Relaxed structures: MgCu2WN4

A uniaxial stress strained MgCu2WN4 along [100]. Positive strain is tensile. Indices refer to the conventional cell of the ordered crystal (I-42m). On the tetragonal axes of the simpler crystal in which Mg and W aren't told apart, [100] is of the type <110>. The atoms and the rest of the lattice relaxed, so that the only stress is the imposed one.

MgCu2WN4 (I-42m), -3% uniaxial strain along [100], relaxed in r2SCAN (VASP):
{"group": "I222", "cell": {"a": 4.497, "b": 4.684, "c": 9.057}, "sites": [["Cu", "4j", 0, 0.5, 0.2505], ["Mg", "2a", 0, 0, 0], ["N", "8k", 0.2342, 0.2331, 0.6222], ["W", "2c", 0, 0, 0.5]]}

MgCu2WN4 (I-42m), -3% uniaxial strain along [100], relaxed in PBEsol (VASP):
{"group": "I222", "cell": {"a": 4.504, "b": 4.686, "c": 8.929}, "sites": [["Cu", "4j", 0, 0.5, 0.2504], ["Mg", "2a", 0, 0, 0], ["N", "8k", 0.2336, 0.2329, 0.6242], ["W", "2c", 0, 0, 0.5]]}

MgCu2WN4 (I-42m), -1.5% uniaxial strain along [100], relaxed in r2SCAN (VASP):
{"group": "I222", "cell": {"a": 4.566, "b": 4.659, "c": 8.992}, "sites": [["Cu", "4j", 0, 0.5, 0.2503], ["Mg", "2a", 0, 0, 0], ["N", "8k", 0.2337, 0.2331, 0.6224], ["W", "2c", 0, 0, 0.5]]}

MgCu2WN4 (I-42m), -1.5% uniaxial strain along [100], relaxed in PBEsol (VASP):
{"group": "I222", "cell": {"a": 4.574, "b": 4.664, "c": 8.857}, "sites": [["Cu", "4j", 0, 0.5, 0.2502], ["Mg", "2a", 0, 0, 0], ["N", "8k", 0.2331, 0.2328, 0.6244], ["W", "2c", 0, 0, 0.5]]}

MgCu2WN4 (I-42m), +1.5% uniaxial strain along [100], relaxed in r2SCAN (VASP):
{"group": "I222", "cell": {"a": 4.613, "b": 4.705, "c": 8.854}, "sites": [["Cu", "4j", 0, 0.5, 0.2502], ["Mg", "2a", 0, 0, 0], ["N", "8k", 0.233, 0.2325, 0.3772], ["W", "2c", 0, 0, 0.5]]}

MgCu2WN4 (I-42m), +1.5% uniaxial strain along [100], relaxed in PBEsol (VASP):
{"group": "I222", "cell": {"a": 4.625, "b": 4.713, "c": 8.701}, "sites": [["Cu", "4j", 0, 0.5, 0.2501], ["Mg", "2a", 0, 0, 0], ["N", "8k", 0.2324, 0.2322, 0.375], ["W", "2c", 0, 0, 0.5]]}

MgCu2WN4 (I-42m), +3% uniaxial strain along [100], relaxed in r2SCAN (VASP):
{"group": "I222", "cell": {"a": 4.593, "b": 4.775, "c": 8.782}, "sites": [["Cu", "4j", 0, 0.5, 0.2503], ["Mg", "2a", 0, 0, 0], ["N", "8k", 0.2329, 0.232, 0.377], ["W", "2c", 0, 0, 0.5]]}

MgCu2WN4 (I-42m), +3% uniaxial strain along [100], relaxed in PBEsol (VASP):
{"group": "I222", "cell": {"a": 4.612, "b": 4.783, "c": 8.612}, "sites": [["Cu", "4j", 0, 0.5, 0.25], ["Mg", "2a", 0, 0, 0], ["N", "8k", 0.232, 0.2318, 0.3747], ["W", "2c", 0, 0, 0.5]]}

MgCu2WN4 (I-42m), +3% uniaxial strain along [100], other dimensions held, relaxed in r2SCAN (VASP):
{"group": "I222", "cell": {"a": 4.636, "b": 4.775, "c": 8.923}, "sites": [["Cu", "4j", 0, 0.5, 0.2502], ["Mg", "2a", 0, 0, 0], ["N", "8k", 0.2317, 0.2309, 0.3779], ["W", "2c", 0, 0, 0.5]]}

MgCu2WN4 (I-42m), +3% uniaxial strain along [100], other dimensions held, relaxed in PBEsol (VASP):
{"group": "I222", "cell": {"a": 4.643, "b": 4.783, "c": 8.781}, "sites": [["Cu", "4j", 0, 0.5, 0.25], ["Mg", "2a", 0, 0, 0], ["N", "8k", 0.231, 0.2306, 0.3757], ["W", "2c", 0, 0, 0.5]]}
